Relaxed structures: Y3Pt2PdIn2Sn

Films of Y3Pt2PdIn2Sn with (010) faces were cut to different thicknesses. Each has the bulk's composition, and bare surfaces. Indices refer to the conventional cell of the ordered crystal (Amm2). On the hexagonal axes of the simpler crystal in which In and Sn aren't told apart, (010) is of the type {10-10}. The in-plane lattice was held at the bulk's, and all atoms relaxed.

Y3Pt2PdIn2Sn (Amm2), relaxed in PBEsol (GPAW):
{"group": "Amm2", "cell": {"a": 3.758, "b": 13.146, "c": 7.63}, "sites": [["In", "4e", 0.5, 0.13, 0.7245], ["Pd", "2a", 0, 0, 0.5879], ["Pt", "4e", 0.5, 0.1661, 0.0938], ["Sn", "2b", 0.5, 0, 0.3323], ["Y", "2a", 0, 0, 0.9993], ["Y", "4d", 0, 0.2056, 0.3902]]}

The (010) surface of Y3Pt2PdIn2Sn (Amm2), 6.6 Å film, relaxed in r2SCAN (VASP):
9
Lattice="7.7102 0 0 0 3.8064 0 0 0 18.4271" pbc="T T F"
Y 0.981 0 6.69
In 5.938 1.903 7.099
Pt 3.12 1.903 7.269
Y 3.945 0 9.214
Pd 6.945 0 9.214
Sn 1.135 1.903 9.214
Pt 3.12 1.903 11.158
In 5.938 1.903 11.328
Y 0.981 0 11.737

The (010) surface of Y3Pt2PdIn2Sn (Amm2), 6.6 Å film, relaxed in PBEsol (GPAW):
9
Lattice="7.63 0 0 0 3.7583 0 0 0 18.4271" pbc="T T F"
Y 0.99 0 6.701
In 5.881 1.879 7.161
Pt 3.091 1.879 7.263
Y 3.871 0 9.214
Pd 6.852 0 9.214
Sn 1.122 1.879 9.214
Pt 3.091 1.879 11.164
In 5.881 1.879 11.266
Y 0.99 0 11.726

The (010) surface of Y3Pt2PdIn2Sn (Amm2), 13.3 Å film, relaxed in r2SCAN (VASP):
18
Lattice="7.7102 0 0 0 3.8064 0 0 0 25.0571" pbc="T T F"
Y 0.985 0 6.714
In 5.958 1.903 7.034
Pt 3.14 1.903 7.242
Y 3.893 0 9.21
Pd 6.982 0 9.176
Sn 1.214 1.903 9.296
In 5.988 1.903 10.92
Pt 3.12 1.903 11.394
Y 0.822 0 11.97
Y 4.677 0 13.087
Pt 6.975 1.903 13.663
In 2.133 1.903 14.137
Y 0.037 0 15.847
Sn 5.069 1.903 15.761
Pd 3.127 0 15.881
Pt 6.995 1.903 17.815
In 2.103 1.903 18.023
Y 4.84 0 18.343

The (010) surface of Y3Pt2PdIn2Sn (Amm2), 13.3 Å film, relaxed in PBEsol (GPAW):
18
Lattice="7.63 0 0 0 3.7583 0 0 0 25.0571" pbc="T T F"
Y 0.999 0 6.746
In 5.909 1.879 7.117
Pt 3.114 1.879 7.271
Y 3.843 0 9.24
Pd 6.899 0 9.198
Sn 1.201 1.879 9.315
In 5.915 1.879 10.94
Pt 3.081 1.879 11.408
Y 0.807 0 11.964
Y 4.622 0 13.093
Pt 6.896 1.879 13.649
In 2.1 1.879 14.117
Sn 5.016 1.879 15.742
Y 0.028 0 15.817
Pd 3.084 0 15.859
Pt 6.929 1.879 17.786
In 2.094 1.879 17.94
Y 4.814 0 18.311

The (010) surface of Y3Pt2PdIn2Sn (Amm2), 19.9 Å film, relaxed in r2SCAN (VASP):
27
Lattice="7.7102 0 0 0 3.8064 0 0 0 31.687" pbc="T T F"
Y 1.001 0 6.715
In 5.966 1.903 7.039
Pt 3.151 1.903 7.241
Y 3.893 0 9.216
Pd 6.99 0 9.179
Sn 1.225 1.903 9.294
In 5.98 1.903 10.919
Pt 3.121 1.903 11.4
Y 0.829 0 11.967
Y 4.685 0 13.107
Pt 6.975 1.903 13.642
In 2.124 1.903 14.12
Pd 3.167 0 15.844
Y 7.698 0 15.844
Sn 5.125 1.903 15.844
In 2.124 1.903 17.567
Pt 6.975 1.903 18.045
Y 4.685 0 18.58
Y 0.829 0 19.72
Pt 3.121 1.903 20.287
In 5.98 1.903 20.768
Sn 1.225 1.903 22.393
Y 3.893 0 22.472
Pd 6.99 0 22.508
Pt 3.151 1.903 24.446
In 5.966 1.903 24.648
Y 1.001 0 24.972

The (010) surface of Y3Pt2PdIn2Sn (Amm2), 19.9 Å film, relaxed in PBEsol (GPAW):
27
Lattice="7.63 0 0 0 3.7583 0 0 0 31.687" pbc="T T F"
Y 1.015 0 6.766
In 5.918 1.879 7.146
Pt 3.125 1.879 7.289
Pd 6.909 0 9.219
Y 3.845 0 9.266
Sn 1.213 1.879 9.336
In 5.913 1.879 10.959
Pt 3.085 1.879 11.436
Y 0.814 0 11.987
Y 4.634 0 13.134
Pt 6.899 1.879 13.66
In 2.096 1.879 14.125
Pd 3.124 0 15.844
Y 7.621 0 15.844
Sn 5.072 1.879 15.844
In 2.096 1.879 17.562
Pt 6.899 1.879 18.027
Y 4.634 0 18.553
Y 0.814 0 19.701
Pt 3.085 1.879 20.251
In 5.913 1.879 20.728
Y 3.845 0 22.421
Sn 1.213 1.879 22.352
Pd 6.909 0 22.468
Pt 3.125 1.879 24.398
In 5.918 1.879 24.541
Y 1.015 0 24.921
